Relaxed structures: Zr3SiO8

One point defect at a time was put into Zr3SiO8: O vacancy (4-fold site); Si vacancy; Zr vacancy. The perfect cell has 48 atoms. Its lattice was held, and the atoms relaxed.

Zr3SiO8 (P-43m), relaxed in r2SCAN (VASP):
{"group": "P-43m", "cell": {"a": 5.034}, "sites": [["O", "4e", 0.1919, 0.1919, 0.8081], ["O", "4e", 0.3049, 0.3049, 0.3049], ["Si", "1a", 0, 0, 0], ["Zr", "3c", 0, 0.5, 0.5]]}

A neutral O vacancy (4-fold site) in Zr3SiO8 (P-43m), 48-atom cell, relaxed in r2SCAN (VASP):
{"group": "R3m", "cell": {"a": 14.238, "c": 8.719}, "sites": [["O", "3a", 0, 0, 0.1915], ["O", "9b", 0.0015, 0.5007, 0.1959], ["O", "9b", 0.0638, 0.1277, 0.4363], ["O", "9b", 0.0643, 0.1286, 0.9307], ["O", "9b", 0.1667, 0.3334, 0.0246], ["O", "9b", 0.2024, 0.1012, 0.603], ["O", "9b", 0.2059, 0.1029, 0.1016], ["O", "18c", 0.0371, 0.2685, 0.2674], ["O", "18c", 0.0382, 0.2694, 0.7697], ["Si", "3a", 0, 0, 0.5195], ["Si", "9b", 0.0007, 0.5003, 0.4994], ["Zr", "9b", 0.083, 0.1661, 0.1668], ["Zr", "9b", 0.1697, 0.0849, 0.8355], ["Zr", "18c", 0.0846, 0.4177, 0.1652]]}

A neutral O vacancy (4-fold site) in Zr3SiO8 (P-43m), 48-atom cell, relaxed in PBEsol (VASP):
{"group": "R3m", "cell": {"a": 14.174, "c": 8.68}, "sites": [["O", "3a", 0, 0, 0.1922], ["O", "9b", 0.0014, 0.5007, 0.1971], ["O", "9b", 0.0644, 0.1288, 0.4359], ["O", "9b", 0.0646, 0.1292, 0.9303], ["O", "9b", 0.1668, 0.3335, 0.0265], ["O", "9b", 0.2013, 0.1006, 0.6027], ["O", "9b", 0.2045, 0.1023, 0.1011], ["O", "18c", 0.0366, 0.2683, 0.2669], ["O", "18c", 0.0368, 0.2687, 0.769], ["Si", "3a", 0, 0, 0.5222], ["Si", "9b", 0.0008, 0.5004, 0.4993], ["Zr", "9b", 0.083, 0.166, 0.1668], ["Zr", "9b", 0.1698, 0.0849, 0.8355], ["Zr", "18c", 0.0847, 0.4179, 0.1651]]}

A neutral Si vacancy in Zr3SiO8 (P-43m), 48-atom cell, spin-polarized, relaxed in r2SCAN (VASP):
{"group": "I-43m", "cell": {"a": 10.068}, "sites": [["O", "8c", 0.1128, 0.1128, 0.8872], ["O", "8c", 0.1476, 0.1476, 0.1476], ["O", "24g", 0.0957, 0.0957, 0.4037], ["O", "24g", 0.1515, 0.3469, 0.3469], ["Si", "6b", 0, 0, 0.5], ["Zr", "24g", 0.0004, 0.2497, 0.2497]]}

A neutral Si vacancy in Zr3SiO8 (P-43m), 48-atom cell, spin-polarized, relaxed in PBEsol (VASP):
{"group": "I-43m", "cell": {"a": 10.022}, "sites": [["O", "8c", 0.1127, 0.1127, 0.8873], ["O", "8c", 0.1475, 0.1475, 0.1475], ["O", "24g", 0.0961, 0.0961, 0.4017], ["O", "24g", 0.1481, 0.3464, 0.3464], ["Si", "6b", 0, 0, 0.5], ["Zr", "24g", 0.003, 0.2479, 0.7521]]}

A neutral Zr vacancy in Zr3SiO8 (P-43m), 48-atom cell, spin-polarized, relaxed in r2SCAN (VASP):
{"group": "I-42m", "cell": {"a": 10.068, "c": 10.068}, "sites": [["O", "8i", 0.0951, 0.0951, 0.6612], ["O", "8i", 0.096, 0.096, 0.1524], ["O", "8i", 0.1465, 0.1465, 0.417], ["O", "8i", 0.1688, 0.1688, 0.8863], ["O", "16j", 0.089, 0.3975, 0.3495], ["O", "16j", 0.1493, 0.3357, 0.0981], ["Si", "8i", 0.2475, 0.2475, 0.4973], ["Zr", "2b", 0, 0, 0.5], ["Zr", "4c", 0, 0.5, 0], ["Zr", "16j", 0.0094, 0.2513, 0.7579]]}

A neutral Zr vacancy in Zr3SiO8 (P-43m), 48-atom cell, spin-polarized, relaxed in PBEsol (VASP):
{"group": "I-42m", "cell": {"a": 10.022, "c": 10.022}, "sites": [["O", "8i", 0.0962, 0.0962, 0.6578], ["O", "8i", 0.0991, 0.0991, 0.1525], ["O", "8i", 0.1468, 0.1468, 0.4137], ["O", "8i", 0.1663, 0.1663, 0.8855], ["O", "16j", 0.0909, 0.3982, 0.3492], ["O", "16j", 0.1494, 0.3389, 0.0975], ["Si", "8i", 0.2486, 0.2486, 0.4966], ["Zr", "2b", 0, 0, 0.5], ["Zr", "4c", 0, 0.5, 0], ["Zr", "16j", 0.0065, 0.2496, 0.7576]]}
